Relaxed structures: HfZr2SnO8

In HfZr2SnO8, every Hf atom was replaced by Si, Ge or Nb. Each began in the structure of HfZr2SnO8, and the atoms and the lattice relaxed within its symmetry.

GeZr2SnO8 (Amm2), held on the lattice of HfZr2SnO8, relaxed in PBEsol (VASP):
{"group": "Amm2", "cell": {"a": 3.557, "b": 7.193, "c": 10.471}, "sites": [["Ge", "2a", 0, 0, 0.5159], ["O", "2b", 0.5, 0, 0.0931], ["O", "2b", 0.5, 0, 0.3308], ["O", "2b", 0.5, 0, 0.579], ["O", "2b", 0.5, 0, 0.8475], ["O", "4d", 0, 0.2189, 0.6596], ["O", "4d", 0, 0.2275, 0.414], ["Sn", "2a", 0, 0, 0.9868], ["Zr", "4e", 0.5, 0.2439, 0.2498]]}
